Crystal record: MgPd3Pt2 (P-3m1)

This crystal was derived from MgPd3Cu2 (P-3m1) by replacing Cu by Ag, then replacing Ag by Pt.

How was it computed?
r2SCAN: meta-GGA DFT (our DFT code), gave the structure
HSE06: hybrid DFT (our DFT code), relaxed for itself
PBEsol+SOC: plane-wave DFT (VASP), at the r2SCAN geometry

Computing times, on virtual CPUs of a shared AMD EPYC server
Method | k-points | One run
r2SCAN (our DFT code) | 10×10×7 | 49 s on 1 CPU
r2SCAN (VASP) | 10×10×7 | not given
PBEsol+SOC (VASP) | 10×10×7 | not given
rSCAN (VASP) | 10×10×7 | not given
HSE06 (our DFT code) | 8×8×6 | 29 s on 6 CPUs
One run is the wall time to compute the 6-atom cell from scratch, at fixed geometry with those k-points, plus any analysis of its bands, orbitals and charges, which differs between methods.

A machine-learned potential finds that this structure, once disturbed, distorts and gains at least 54 meV per atom. HSE06 tends to make a metal's bands too wide and its moments too large, so a GGA is often nearer to measurement. The density of states is a broadened average over interpolated bands, and can be 20% or more from the value at the Fermi level itself.

Where are the atoms?
The crystal is trigonal (P-3m1). Its primitive cell in JSON:
{"lattice_angstrom": [[4.429, 0.0, 0.0], [-2.2145, 3.8356, 0.0], [0.0, 0.0, 5.3954]], "species": ["Mg", "Pt", "Pt", "Pd", "Pd", "Pd"], "fractional": [[0.0, 0.0, 0.0], [0.3333, 0.6667, 0.6428], [0.6667, 0.3333, 0.3572], [0.0, 0.0, 0.5], [0.3333, 0.6667, 0.1451], [0.6667, 0.3333, 0.8549]]}

What does the calculation predict?
Property | Method and value
Formation energy (eV/atom) | r2SCAN gives −0.295, HSE06 gives −0.382
Volume per atom (Å³) | r2SCAN gives 15.28, HSE06 gives 15.25
Density of states at E_F (states/eV per atom) | r2SCAN gives 0.81, HSE06 gives 0.55, PBEsol+SOC gives 0.93
Highest phonon at Γ (cm⁻¹) | r2SCAN gives 261, HSE06 gives 258

It has no band gap in r2SCAN, and the states at the Fermi level are mainly Pt d and Pd d. It has none in HSE06 either. The force field EAM disagrees on the highest TO phonon at Γ, giving 362 cm⁻¹.

What is known of its stability?
At 0 K, r2SCAN finds no imaginary vibration at the zone centre, though PBEsol in our DFT code finds almost no stiffness against one strain.